Crystal record: ZrSn2Se4Te2 (P3m1)

ZrSn2Se4Te2 was derived from ZrPt2Se4Te2 (P3m1; itself made from PtSe2 by substitution) by replacing Pt by Sn.

Method
The geometry is from r2SCAN+D3(BJ) (our DFT code, 500 eV cutoff) under symmetry constraints. Values from the hybrid HSE06+D3(BJ) (our DFT code) and rVV10 (our DFT code) follow a separate relaxation.

Computing times, on virtual CPUs of a shared AMD EPYC server
Method | k-points | One run
r2SCAN+D3(BJ) (our DFT code) | 9×9×2 | 88 s on 1 CPU
rVV10 (our DFT code) | 9×9×2 | 66 s on 1 CPU
r2SCAN+rVV10+SOC (our DFT code) | 9×9×2 | 84 s on 2 CPUs
TM (VASP) | 9×9×2 | not given
HSE06+D3(BJ) (our DFT code) | 9×9×2 | 65 s on 8 CPUs
One run is the wall time to compute the 9-atom cell from scratch, at fixed geometry with those k-points, plus any analysis of its bands, orbitals and charges, which differs between methods.

HSE06+D3(BJ) (our DFT code): In tests on layered crystals, this functional made a layer's own lattice about 1% too small, and put the layers about 3% too close. HSE06+D3(BJ) tends to make a metal's bands too wide and its moments too large, so a GGA is often nearer to measurement. The density of states is a broadened average over interpolated bands, and can be 20% or more from the value at the Fermi level itself.

Structure
Trigonal, P3m1 (No. 156), with a = 3.887 Å, c = 19.212 Å
Se 1b (1/3, 2/3, 0.0808), 1c (2/3, 1/3, 0.5819), 1b (1/3, 2/3, 0.4257), 1b (1/3, 2/3, 0.7439)
Zr 1a (0, 0, 0.0041)
Te 1c (2/3, 1/3, 0.2490), 1c (2/3, 1/3, 0.9074)
Sn 1a (0, 0, 0.3445), 1a (0, 0, 0.6627)

Stability
At 0 K, r2SCAN+D3(BJ) finds no imaginary vibration at the zone centre.

Properties
Formation energy (eV/atom): r2SCAN+D3(BJ) gives −0.667, HSE06+D3(BJ) gives −0.660, rVV10 gives −0.510
Volume per atom (Å³): r2SCAN+D3(BJ) gives 27.93, HSE06+D3(BJ) gives 25.91, rVV10 gives 28.74
Bulk modulus (GPa): rVV10 gives 32
Density of states at E_F (states/eV per atom): r2SCAN+D3(BJ) gives 0.14, HSE06+D3(BJ) gives 0.09, rVV10 gives 0.24
Shear modulus (GPa): rVV10 gives 13
Highest phonon at Γ (cm⁻¹): r2SCAN+D3(BJ) gives 247, rVV10 gives 222

It has no band gap in r2SCAN+D3(BJ), and the states at the Fermi level are mainly Te p and Se p. It has none in HSE06+D3(BJ) either.